Relaxed structures: Ti3NiS6

In Ti3NiS6, one Ni atom in 4 was replaced by Co or Sn. All runs used one cell of 40 atoms, in which the atoms and the lattice relaxed.

Ti3NiS6 (P-31c), relaxed in r2SCAN:
{"group": "P-31c", "cell": {"a": 5.882, "c": 11.293}, "sites": [["Ni", "2d", "1/3", "2/3", 0.75], ["S", "12i", 0.0068, 0.3371, 0.6272], ["Ti", "2b", 0, 0, 0], ["Ti", "4f", "1/3", "2/3", 0.0073]]}

Ti3NiS6 (P-31c), relaxed in PBEsol:
{"group": "P-31c", "cell": {"a": 5.762, "c": 11.13}, "sites": [["Ni", "2c", "1/3", "2/3", 0.25], ["S", "12i", 0.0019, 0.3333, 0.1309], ["Ti", "2b", 0, 0, 0], ["Ti", "4f", "1/3", "2/3", 0.5046]]}

Ti3NiS6 (P-31c), relaxed in r2SCAN+rVV10:
{"group": "P-31c", "cell": {"a": 5.855, "c": 11.222}, "sites": [["Ni", "2d", "1/3", "2/3", 0.75], ["S", "12i", 0.0054, 0.336, 0.6284], ["Ti", "2b", 0, 0, 0], ["Ti", "4f", "1/3", "2/3", 0.0069]]}

Ti3NiS6 (P-31c), relaxed in HSE06:
{"group": "P-31c", "cell": {"a": 5.843, "c": 11.319}, "sites": [["Ni", "2d", "1/3", "2/3", 0.75], ["S", "12i", 0.006, 0.3365, 0.6264], ["Ti", "2b", 0, 0, 0], ["Ti", "4f", "1/3", "2/3", 0.006]]}

Co substituting for Ni in Ti3NiS6 (P-31c), 1 in 4, relaxed in r2SCAN:
{"group": "P312", "cell": {"a": 5.872, "c": 22.512}, "sites": [["Co", "1c", "1/3", "2/3", 0], ["Ni", "1d", "1/3", "2/3", 0.5], ["Ni", "2i", "2/3", "1/3", 0.2491], ["S", "6l", 0.0065, 0.3369, 0.4384], ["S", "6l", 0.0095, 0.3398, 0.9408], ["S", "6l", 0.3367, 0.0063, 0.6894], ["S", "6l", 0.3371, 0.0076, 0.1873], ["Ti", "2g", 0, 0, 0.1236], ["Ti", "2g", 0, 0, 0.3745], ["Ti", "2h", "1/3", "2/3", 0.1273], ["Ti", "2h", "1/3", "2/3", 0.3709], ["Ti", "2i", "2/3", "1/3", 0.1201], ["Ti", "2i", "2/3", "1/3", 0.378]]}

Co substituting for Ni in Ti3NiS6 (P-31c), 1 in 4, relaxed in PBEsol:
{"group": "P312", "cell": {"a": 5.752, "c": 22.182}, "sites": [["Co", "1c", "1/3", "2/3", 0], ["Ni", "1d", "1/3", "2/3", 0.5], ["Ni", "2i", "2/3", "1/3", 0.249], ["S", "6l", 0.0016, 0.3331, 0.4402], ["S", "6l", 0.0044, 0.3359, 0.9426], ["S", "6l", 0.3329, 0.0014, 0.6913], ["S", "6l", 0.3332, 0.0023, 0.1892], ["Ti", "2g", 0, 0, 0.1235], ["Ti", "2g", 0, 0, 0.3745], ["Ti", "2h", "1/3", "2/3", 0.1261], ["Ti", "2h", "1/3", "2/3", 0.3723], ["Ti", "2i", "2/3", "1/3", 0.1212], ["Ti", "2i", "2/3", "1/3", 0.3767]]}

Co substituting for Ni in Ti3NiS6 (P-31c), 1 in 4, relaxed in r2SCAN+rVV10:
{"group": "P312", "cell": {"a": 5.847, "c": 22.37}, "sites": [["Co", "1c", "1/3", "2/3", 0], ["Ni", "1d", "1/3", "2/3", 0.5], ["Ni", "2i", "2/3", "1/3", 0.2489], ["S", "6l", 0.0051, 0.3358, 0.439], ["S", "6l", 0.0081, 0.3388, 0.9412], ["S", "6l", 0.3357, 0.0051, 0.69], ["S", "6l", 0.3357, 0.0059, 0.188], ["Ti", "2g", 0, 0, 0.1237], ["Ti", "2g", 0, 0, 0.3745], ["Ti", "2h", "1/3", "2/3", 0.1273], ["Ti", "2h", "1/3", "2/3", 0.3712], ["Ti", "2i", "2/3", "1/3", 0.1204], ["Ti", "2i", "2/3", "1/3", 0.3779]]}

Co substituting for Ni in Ti3NiS6 (P-31c), 1 in 4, relaxed in HSE06:
{"group": "P312", "cell": {"a": 5.831, "c": 22.566}, "sites": [["Co", "1c", "1/3", "2/3", 0], ["Ni", "1d", "1/3", "2/3", 0.5], ["Ni", "2i", "2/3", "1/3", 0.2489], ["S", "6l", 0.0054, 0.3361, 0.4381], ["S", "6l", 0.0108, 0.3412, 0.9404], ["S", "6l", 0.3359, 0.0052, 0.6889], ["S", "6l", 0.3364, 0.0079, 0.1872], ["Ti", "2g", 0, 0, 0.124], ["Ti", "2g", 0, 0, 0.3748], ["Ti", "2h", "1/3", "2/3", 0.1283], ["Ti", "2h", "1/3", "2/3", 0.3719], ["Ti", "2i", "2/3", "1/3", 0.1211], ["Ti", "2i", "2/3", "1/3", 0.3774]]}

Sn substituting for Ni in Ti3NiS6 (P-31c), 1 in 4, relaxed in r2SCAN:
{"group": "P312", "cell": {"a": 5.898, "c": 23.94}, "sites": [["Ni", "1d", "1/3", "2/3", 0.5], ["Ni", "2i", "2/3", "1/3", 0.2645], ["S", "6l", 0.0037, 0.3328, 0.9136], ["S", "6l", 0.007, 0.3373, 0.4421], ["S", "6l", 0.3371, 0.0069, 0.6776], ["S", "6l", 0.3385, 0.0066, 0.2064], ["Sn", "1c", "1/3", "2/3", 0], ["Ti", "2g", 0, 0, 0.1486], ["Ti", "2g", 0, 0, 0.3824], ["Ti", "2h", "1/3", "2/3", 0.1503], ["Ti", "2h", "1/3", "2/3", 0.3788], ["Ti", "2i", "2/3", "1/3", 0.1439], ["Ti", "2i", "2/3", "1/3", 0.3858]]}

Sn substituting for Ni in Ti3NiS6 (P-31c), 1 in 4, relaxed in PBEsol:
{"group": "P312", "cell": {"a": 5.78, "c": 23.697}, "sites": [["Ni", "1d", "1/3", "2/3", 0.5], ["Ni", "2i", "2/3", "1/3", 0.2658], ["S", "6l", 0.0018, 0.3319, 0.9133], ["S", "6l", 0.0022, 0.3336, 0.444], ["S", "6l", 0.3334, 0.002, 0.6785], ["S", "6l", 0.3349, 0.0028, 0.2093], ["Sn", "1c", "1/3", "2/3", 0], ["Ti", "2g", 0, 0, 0.1499], ["Ti", "2g", 0, 0, 0.3828], ["Ti", "2h", "1/3", "2/3", 0.1509], ["Ti", "2h", "1/3", "2/3", 0.3806], ["Ti", "2i", "2/3", "1/3", 0.1464], ["Ti", "2i", "2/3", "1/3", 0.3851]]}

Sn substituting for Ni in Ti3NiS6 (P-31c), 1 in 4, relaxed in r2SCAN+rVV10:
{"group": "P312", "cell": {"a": 5.872, "c": 23.776}, "sites": [["Ni", "1d", "1/3", "2/3", 0.5], ["Ni", "2i", "2/3", "1/3", 0.2645], ["S", "6l", 0.0024, 0.3317, 0.9144], ["S", "6l", 0.0057, 0.3363, 0.4425], ["S", "6l", 0.3358, 0.0054, 0.6784], ["S", "6l", 0.3375, 0.0053, 0.2068], ["Sn", "1c", "1/3", "2/3", 0], ["Ti", "2g", 0, 0, 0.1485], ["Ti", "2g", 0, 0, 0.3823], ["Ti", "2h", "1/3", "2/3", 0.15], ["Ti", "2h", "1/3", "2/3", 0.3788], ["Ti", "2i", "2/3", "1/3", 0.1438], ["Ti", "2i", "2/3", "1/3", 0.3855]]}

Sn substituting for Ni in Ti3NiS6 (P-31c), 1 in 4, relaxed in HSE06:
{"group": "P312", "cell": {"a": 5.86, "c": 24.014}, "sites": [["Ni", "1d", "1/3", "2/3", 0.5], ["Ni", "2i", "2/3", "1/3", 0.2648], ["S", "6l", 0.0035, 0.3329, 0.9125], ["S", "6l", 0.0057, 0.3365, 0.4418], ["S", "6l", 0.3359, 0.0054, 0.677], ["S", "6l", 0.3377, 0.0059, 0.2067], ["Sn", "1c", "1/3", "2/3", 0], ["Ti", "2g", 0, 0, 0.1492], ["Ti", "2g", 0, 0, 0.3827], ["Ti", "2h", "1/3", "2/3", 0.1506], ["Ti", "2h", "1/3", "2/3", 0.3798], ["Ti", "2i", "2/3", "1/3", 0.1453], ["Ti", "2i", "2/3", "1/3", 0.3852]]}
